Relaxed structures: CuGaO2

The amount of Hg in CuGaO2 was varied, by putting it in place of one Ga atom in cells of 28 and 16 atoms. In each cell the atoms and the lattice relaxed.

CuGaO2 (R-3m), relaxed in LDA+U (GPAW):
{"group": "R-3m", "cell": {"a": 2.964, "c": 17.05}, "sites": [["Cu", "3a", 0, 0, 0], ["Ga", "3b", 0, 0, 0.5], ["O", "6c", 0, 0, 0.107]]}

CuGaO2 (R-3m), relaxed in TM (VASP):
{"group": "R-3m", "cell": {"a": 2.968, "c": 17.339}, "sites": [["Cu", "3a", 0, 0, 0], ["Ga", "3b", 0, 0, 0.5], ["O", "6c", 0, 0, 0.1076]]}

Hg substituting for Ga in CuGaO2 (R-3m), 14.3% Hg, spin-polarized, relaxed in r2SCAN (VASP):
{"group": "R-3", "cell": {"a": 8.066, "c": 17.2}, "sites": [["Cu", "3b", 0, 0, 0.5], ["Cu", "18f", 0.0538, 0.2628, 0.168], ["Ga", "18f", 0.0429, 0.2334, 0.6675], ["Hg", "3a", 0, 0, 0], ["O", "6c", 0, 0, 0.3906], ["O", "18f", 0.043, 0.2366, 0.2741], ["O", "18f", 0.056, 0.446, 0.729]]}

Hg substituting for Ga in CuGaO2 (R-3m), 14.3% Hg, spin-polarized, relaxed in PBEsol (VASP):
{"group": "R-3", "cell": {"a": 8.061, "c": 17.156}, "sites": [["Cu", "3a", 0, 0, 0], ["Cu", "18f", 0.0553, 0.7898, 0.668], ["Ga", "18f", 0.043, 0.8094, 0.1676], ["Hg", "3b", 0, 0, 0.5], ["O", "6c", 0, 0, 0.1092], ["O", "18f", 0.0431, 0.8061, 0.7739], ["O", "18f", 0.0567, 0.7804, 0.5625]]}

Hg substituting for Ga in CuGaO2 (R-3m), 14.3% Hg, spin-polarized, relaxed in HSE06 (VASP):
{"group": "R-3", "cell": {"a": 8.097, "c": 17.158}, "sites": [["Cu", "3a", 0, 0, 0], ["Cu", "18f", 0.0535, 0.7942, 0.6676], ["Ga", "18f", 0.043, 0.8099, 0.1673], ["Hg", "3b", 0, 0, 0.5], ["O", "6c", 0, 0, 0.11], ["O", "18f", 0.0438, 0.8071, 0.7741], ["O", "18f", 0.0563, 0.78, 0.5617]]}

Hg substituting for Ga in CuGaO2 (R-3m), 25% Hg, spin-polarized, relaxed in r2SCAN (VASP):
{"group": "R-3m", "cell": {"a": 6.232, "c": 17.114}, "sites": [["Cu", "3a", 0, 0, 0], ["Cu", "9e", 0, 0.5, 0], ["Ga", "9d", 0, 0.5, 0.5], ["Hg", "3b", 0, 0, 0.5], ["O", "6c", 0, 0, 0.1066], ["O", "18h", 0.0398, 0.5199, 0.8943]]}

Hg substituting for Ga in CuGaO2 (R-3m), 25% Hg, spin-polarized, relaxed in PBEsol (VASP):
{"group": "R-3m", "cell": {"a": 6.218, "c": 17.077}, "sites": [["Cu", "3b", 0, 0, 0.5], ["Cu", "9d", 0, 0.5, 0.5], ["Ga", "9e", 0, 0.5, 0], ["Hg", "3a", 0, 0, 0], ["O", "6c", 0, 0, 0.3933], ["O", "18h", 0.0384, 0.5192, 0.3945]]}

Hg substituting for Ga in CuGaO2 (R-3m), 25% Hg, spin-polarized, relaxed in LDA+U (GPAW) (doubtful):
{"group": "R-3m", "cell": {"a": 6.155, "c": 17.032}, "sites": [["Cu", "3a", 0, 0, 0], ["Cu", "9e", 0, 0.5, 0], ["Ga", "9d", 0, 0.5, 0.5], ["Hg", "3b", 0, 0, 0.5], ["O", "6c", 0, 0, 0.1065], ["O", "18h", 0.0343, 0.5171, 0.8948]]}

Hg substituting for Ga in CuGaO2 (R-3m), 25% Hg, spin-polarized, relaxed in TM (VASP):
{"group": "R-3m", "cell": {"a": 6.213, "c": 17.259}, "sites": [["Cu", "3b", 0, 0, 0.5], ["Cu", "9d", 0, 0.5, 0.5], ["Ga", "9e", 0, 0.5, 0], ["Hg", "3a", 0, 0, 0], ["O", "6c", 0, 0, 0.3934], ["O", "18h", 0.0401, 0.52, 0.3947]]}
